Ta3W3Au2 (R32)

Ta3W3Au2 was modelled from Ta3Au (Pm-3n) by making a 1 + 1 superlattice of Ta and W (111) planes.

Structure relaxed by r2SCAN in our DFT code. Relaxed separately: the hybrid HSE06 (our DFT code), PBEsol (our DFT code) and the machine-learned potential PET-OMAD-S.

Computing times, on virtual CPUs of a shared AMD EPYC server
Method | k-points | One run
r2SCAN (our DFT code) | 7×7×7 | 69 s on 1 CPU
r2SCAN (VASP) | 7×7×7 | not given
PBEsol (our DFT code) | 7×7×7 | 41 s on 1 CPU
MS1 (VASP) | 7×7×7 | not given
SCAN (GPAW) | 7×7×7 | not given
HISS (our DFT code) | 7×7×7 | 58 s on 8 CPUs
HSE06 (our DFT code) | 7×7×7 | 54 s on 8 CPUs
PET-OMAD-S | n/a | under 1 s on 1 CPU
One run is the wall time to compute the 8-atom cell from scratch, at fixed geometry with those k-points, plus any analysis of its bands, orbitals and charges, which differs between methods.

HSE06 tends to make a metal's bands too wide and its moments too large, so a GGA is often nearer to measurement. The density of states is a broadened average over interpolated bands, and can be 20% or more from the value at the Fermi level itself.

The crystal is trigonal (R32). Its primitive cell in POSCAR format:
Ta3W3Au2
1.0
3.6261 2.0935 2.9576
3.6261 -2.0935 -2.9576
0 4.1871 -2.9576
W Ta Au
3 3 2
Direct
0.4922 0.75 0.9922
0.0078 0.5078 0.75
0.25 0.9922 0.5078
0.4906 0.25 0.9906
0.0094 0.5094 0.25
0.75 0.9906 0.5094
0.9935 0.0065 0.0065
0.5065 0.4935 0.4935

At 0 K, PBEsol finds no imaginary vibration at the zone centre. In r2SCAN it is unstable against its elements.

Formation energy (eV/atom): r2SCAN gives 0.150, HSE06 gives 0.189, PBEsol gives 0.107, PET-OMAD-S gives 0.102
Volume per atom (Å³): r2SCAN gives 16.84, HSE06 gives 16.83, PBEsol gives 16.57, PET-OMAD-S gives 16.57
Bulk modulus (GPa): PBEsol gives 250, PET-OMAD-S gives 231
Density of states within 0.4 eV of E_F (states/eV per atom): r2SCAN gives 0.99, HSE06 gives 0.81, PBEsol gives 1.03
Shear modulus (GPa): PBEsol gives 84, PET-OMAD-S gives 62
Debye temperature from elasticity (K): PBEsol gives 278, PET-OMAD-S gives 241

It has no band gap in r2SCAN, and the states at the Fermi level are mainly Ta d and W d. It has none in HISS or HSE06 either.